Relaxed structures: Mg4Ag3Ge

Films of Mg4Ag3Ge with (11-20) faces were cut to different thicknesses. Each has the bulk's composition, and bare surfaces. Indices refer to the conventional cell of the ordered crystal (R-3m). The in-plane lattice was held at the bulk's, and all atoms relaxed.

The (11-20) surface of Mg4Ag3Ge (R-3m), 4.7 Å film, relaxed in r2SCAN:
16
Lattice="8.1836 0.0102 0 -2.6749 7.6343 0 0 0 15.326" pbc="T T F"
Mg 6.776 0.89 6.359
Mg -1.267 6.755 6.359
Ge 4.092 0.005 6.532
Mg 4.132 2.806 6.5
Mg 1.376 4.838 6.5
Ag 1.155 2.008 6.583
Ag 4.353 5.637 6.583
Ag -1.337 3.817 6.691
Ag 0 0 8.635
Ag 5.691 1.82 8.743
Ag -0.182 5.825 8.743
Mg 2.714 1.021 8.826
Ge 2.754 3.822 8.794
Mg 2.795 6.623 8.826
Mg 0.07 2.938 8.967
Mg 5.438 4.707 8.967

The (11-20) surface of Mg4Ag3Ge (R-3m), 4.7 Å film, relaxed in PBEsol:
16
Lattice="8.1225 0 0 -2.6645 7.6044 0 0 0 15.326" pbc="T T F"
Mg 6.754 0.92 6.35
Mg -1.296 6.684 6.35
Mg 4.088 2.827 6.442
Mg 1.37 4.777 6.442
Ge 4.061 0 6.537
Ag 1.235 1.957 6.641
Ag 4.223 5.648 6.641
Ag -1.332 3.802 6.721
Ag 0 0 8.605
Ag 5.555 1.845 8.686
Ag -0.097 5.759 8.686
Ge 2.729 3.802 8.789
Mg 2.702 0.975 8.884
Mg 2.756 6.63 8.884
Mg 0.037 2.882 8.976
Mg 5.421 4.722 8.976

The (11-20) surface of Mg4Ag3Ge (R-3m), 7.0 Å film, relaxed in r2SCAN:
24
Lattice="8.1836 0.0102 0 -2.6749 7.6343 0 0 0 17.6521" pbc="T T F"
Ge 4.092 0.005 6.438
Mg 6.777 0.912 6.442
Mg -1.268 6.733 6.442
Ag 1.242 1.959 6.549
Mg 4.116 2.812 6.48
Mg 1.393 4.833 6.48
Ag 4.267 5.685 6.549
Ag -1.337 3.817 6.585
Ag 0 0 8.826
Mg 2.768 0.938 8.826
Ag 5.585 1.917 8.826
Mg 0.032 2.884 8.826
Ge 2.754 3.822 8.826
Mg 5.477 4.761 8.826
Ag -0.077 5.727 8.826
Mg 2.741 6.706 8.826
Ag 1.242 1.959 11.103
Ag -1.337 3.817 11.067
Ag 4.267 5.685 11.103
Ge 4.092 0.005 11.214
Mg 6.777 0.912 11.21
Mg 4.116 2.812 11.173
Mg 1.393 4.833 11.173
Mg -1.268 6.733 11.21

The (11-20) surface of Mg4Ag3Ge (R-3m), 7.0 Å film, relaxed in PBEsol:
24
Lattice="8.1225 0 0 -2.6645 7.6044 0 0 0 17.6521" pbc="T T F"
Ge 4.061 0 6.434
Mg 6.749 0.926 6.445
Mg -1.291 6.679 6.445
Mg 4.097 2.818 6.461
Mg 1.361 4.786 6.461
Ag 1.29 1.923 6.593
Ag -1.332 3.802 6.608
Ag 4.168 5.681 6.593
Ag 0 0 8.826
Mg 2.757 0.912 8.826
Ag 5.51 1.913 8.826
Mg 0.018 2.857 8.826
Ge 2.729 3.802 8.826
Mg 5.44 4.747 8.826
Ag -0.052 5.691 8.826
Mg 2.701 6.693 8.826
Ag -1.332 3.802 11.044
Ag 1.29 1.923 11.06
Ag 4.168 5.681 11.06
Ge 4.061 0 11.218
Mg 6.749 0.926 11.207
Mg 4.097 2.818 11.191
Mg 1.361 4.786 11.191
Mg -1.291 6.679 11.207

The (11-20) surface of Mg4Ag3Ge (R-3m), 9.3 Å film, relaxed in r2SCAN:
32
Lattice="8.1836 0.0102 0 -2.6749 7.6343 0 0 0 19.9781" pbc="T T F"
Mg 6.757 0.89 6.371
Mg 4.038 2.839 6.376
Mg 1.47 4.806 6.376
Mg -1.248 6.754 6.371
Ge 4.092 0.005 6.471
Ag 1.16 2.012 6.569
Ag 4.349 5.632 6.569
Ag -1.337 3.817 6.667
Ag 0 0 8.655
Ag 5.535 1.932 8.708
Ag -0.026 5.712 8.708
Mg 2.732 0.973 8.803
Ge 2.754 3.822 8.807
Mg 2.777 6.672 8.803
Mg 0.029 2.893 8.943
Mg 5.48 4.751 8.943
Mg 6.818 0.934 11.035
Mg -1.309 6.71 11.035
Ge 4.092 0.005 11.171
Mg 4.114 2.855 11.175
Mg 1.395 4.79 11.175
Ag 1.311 1.895 11.27
Ag -1.337 3.817 11.323
Ag 4.198 5.75 11.27
Ag 0 0 13.311
Ag 5.686 1.815 13.41
Ag -0.177 5.829 13.41
Ge 2.754 3.822 13.507
Mg 2.808 0.988 13.602
Mg 0.089 2.937 13.607
Mg 5.42 4.707 13.607
Mg 2.701 6.656 13.602

The (11-20) surface of Mg4Ag3Ge (R-3m), 9.3 Å film, relaxed in PBEsol:
32
Lattice="8.1225 0 0 -2.6645 7.6044 0 0 0 19.9781" pbc="T T F"
Mg 4.046 2.842 6.338
Mg 1.412 4.763 6.338
Mg 6.743 0.913 6.372
Mg -1.285 6.692 6.372
Ge 4.061 0 6.496
Ag 1.228 1.974 6.636
Ag 4.23 5.631 6.636
Ag -1.332 3.802 6.694
Ag 0 0 8.654
Ag 5.463 1.924 8.692
Ge 2.729 3.802 8.744
Ag -0.005 5.68 8.692
Mg 2.716 0.947 8.843
Mg 2.742 6.657 8.843
Mg 0.014 2.868 8.958
Mg 5.445 4.736 8.958
Mg 6.777 0.934 11.02
Mg -1.319 6.67 11.02
Mg 4.074 2.855 11.135
Mg 1.384 4.749 11.135
Ge 4.061 0 11.234
Ag 1.327 1.878 11.287
Ag -1.332 3.802 11.324
Ag 4.131 5.726 11.287
Ag 0 0 13.284
Ag 5.562 1.829 13.342
Ag -0.104 5.776 13.342
Ge 2.729 3.802 13.482
Mg 2.745 0.961 13.64
Mg 0.048 2.889 13.607
Mg 5.41 4.715 13.607
Mg 2.713 6.644 13.64

The (11-20) surface of Mg4Ag3Ge (R-3m), 11.6 Å film, relaxed in r2SCAN:
40
Lattice="8.1836 0.0102 0 -2.6749 7.6343 0 0 0 22.3042" pbc="T T F"
Mg 6.773 0.911 6.403
Mg 4.069 2.848 6.418
Mg 1.44 4.796 6.418
Mg -1.265 6.734 6.403
Ge 4.092 0.005 6.456
Ag 1.207 1.975 6.502
Ag 4.301 5.67 6.502
Ag -1.337 3.817 6.619
Ag 0 0 8.772
Mg 2.744 0.96 8.783
Ag 5.573 1.945 8.766
Mg 0.053 2.873 8.848
Mg 5.456 4.771 8.848
Ag -0.064 5.7 8.766
Mg 2.765 6.685 8.783
Ge 2.754 3.822 8.851
Ge 4.092 0.005 11.152
Mg 6.815 0.954 11.152
Ag 1.315 1.866 11.152
Mg 4.124 2.86 11.152
Ag -1.337 3.817 11.152
Mg 1.385 4.785 11.152
Ag 4.193 5.778 11.152
Mg -1.307 6.691 11.152
Ag 0 0 13.532
Mg 2.744 0.96 13.521
Ag 5.573 1.945 13.538
Mg 0.053 2.873 13.457
Ge 2.754 3.822 13.453
Mg 5.456 4.771 13.457
Ag -0.064 5.7 13.538
Mg 2.765 6.685 13.521
Ag -1.337 3.817 15.686
Ge 4.092 0.005 15.848
Ag 1.207 1.975 15.802
Ag 4.301 5.67 15.802
Mg 6.773 0.911 15.901
Mg 4.069 2.848 15.886
Mg 1.44 4.796 15.886
Mg -1.265 6.734 15.901

The (11-20) surface of Mg4Ag3Ge (R-3m), 11.6 Å film, relaxed in PBEsol:
40
Lattice="8.1225 0 0 -2.6645 7.6044 0 0 0 22.3042" pbc="T T F"
Mg 6.754 0.929 6.426
Mg 4.071 2.846 6.405
Mg 1.387 4.758 6.405
Mg -1.296 6.676 6.426
Ge 4.061 0 6.468
Ag 1.264 1.938 6.579
Ag 4.194 5.666 6.579
Ag -1.332 3.802 6.661
Ag 0 0 8.791
Mg 2.726 0.939 8.803
Ag 5.492 1.937 8.781
Ge 2.729 3.802 8.8
Ag -0.034 5.667 8.781
Mg 2.732 6.666 8.803
Mg 0.036 2.848 8.872
Mg 5.422 4.757 8.872
Ge 4.061 0 11.152
Mg 6.769 0.955 11.152
Ag 1.332 1.843 11.152
Mg 4.081 2.86 11.152
Ag -1.332 3.802 11.152
Mg 1.377 4.745 11.152
Ag 4.126 5.761 11.152
Mg -1.311 6.649 11.152
Mg 0.036 2.848 13.432
Mg 5.422 4.757 13.432
Ag 0 0 13.513
Mg 2.726 0.939 13.501
Ag 5.492 1.937 13.524
Ge 2.729 3.802 13.504
Ag -0.034 5.667 13.524
Mg 2.732 6.666 13.501
Ag -1.332 3.802 15.643
Ag 1.264 1.938 15.725
Ag 4.194 5.666 15.725
Ge 4.061 0 15.836
Mg 6.754 0.929 15.878
Mg 4.071 2.846 15.899
Mg 1.387 4.758 15.899
Mg -1.296 6.676 15.878
